ErPrCo2Si4 (Immm)

The starting structure is that of ErIrGe2 (Immm), with the Er on one of its sites replaced by Pr, Ir replaced by Co, and Ge replaced by Si.

VASP relaxed the atoms and the lattice in PBE, with PBE PAW potentials (Si, Co, Pr_3, Er_3), a 520 eV cutoff, Gaussian smearing of 0.1 eV and 7×7×7 k-points along the computed cell's own vectors. The spins are collinear and spin–orbit coupling is left out, so no moment has an orbital part. An atom's moment is the part within a sphere round it, so the atoms' moments needn't add up to the cell's.

Computing times, on virtual CPUs of a shared server
Method | k-points | Work | Runs | Total CPU time
PBE (VASP) | 7×7×7 | 1 cell of 16 atoms, relaxed | 6 | 5.8 h
A total includes any relaxation, mostly from another method's geometry, and further runs for band edges, spin states, other properties or references, whose cells and meshes can differ.

A machine-learned potential finds that the relaxed structure, once disturbed, distorts and gains about 35 meV per atom or more. The 4f electrons of Pr are frozen in the core, as in Pr³⁺, so no computed moment includes theirs. By Hund's rules the free ion has 3.2 μB, from spin and orbit together, and a crystal's field can lower that. The 4f electrons of Er are frozen in the core, as in Er³⁺, so no computed moment includes theirs. By Hund's rules the free ion has 9 μB, from spin and orbit together, and a crystal's field can lower that. The PBE formation energy is against the pure elements, each relaxed by the same method, and has no fitted corrections. In a test on known compounds, such values lay typically 0.05 eV per atom from measured enthalpies, and over 0.18 in one case of ten. It doesn't show whether the crystal is stable against other compounds.

Property | Method and value
Net spin moment of the 16-atom cell, without the 4f electrons of Pr and Er | PBE gives 0.00 μB
Formation energy | PBE gives −0.624 eV/atom
Volume | PBE gives 16.91 Å³ per atom

In PBE the state given has no atom with a moment of 0.1 μB or more, and no gap or one of under 0.1 eV. Its spins started with sizes of 2.5 μB on Co. The crystal was first relaxed from a start with parallel spins, and two other patterns of signs were then tried at that geometry. Both ended with much the same moments as the first. An order that wasn't tried may lie lower. The relaxation kept the symmetry of the atoms and their starting spins. Any distortions of under 0.02 Å were then averaged out.

The crystal is orthorhombic (Immm). Its 16-atom cell in JSON:
{"lattice_angstrom": [[-4.0871, 0.0, 0.0], [0.0, 8.4771, 0.0], [2.0435, -4.2385, -7.8114]], "species": ["Si", "Si", "Si", "Si", "Si", "Si", "Si", "Si", "Co", "Co", "Co", "Co", "Pr", "Pr", "Er", "Er"], "fractional": [[0.8148, 0.161, 0.6295], [0.1852, 0.839, 0.3705], [0.1852, 0.5315, 0.3705], [0.8148, 0.4685, 0.6295], [0.4249, 0.9249, 0.8497], [0.5828, 0.5828, 0.1656], [0.4172, 0.4172, 0.8344], [0.5751, 0.0751, 0.1503], [0.6423, 0.3951, 0.2847], [0.3577, 0.6049, 0.7153], [0.3577, 0.1104, 0.7153], [0.6423, 0.8896, 0.2847], [0.7912, 0.7912, 0.5823], [0.2088, 0.2088, 0.4177], [0.0, 0.7616, 0.0], [0.0, 0.2384, 0.0]]}

Spin moments in μB, without the 4f electrons of Pr and Er, in the same order of atoms:
PBE: 0.00 0.00 0.00 0.00 0.00 0.00 0.00 0.00 0.00 0.00 0.00 0.00 0.00 0.00 0.00 0.00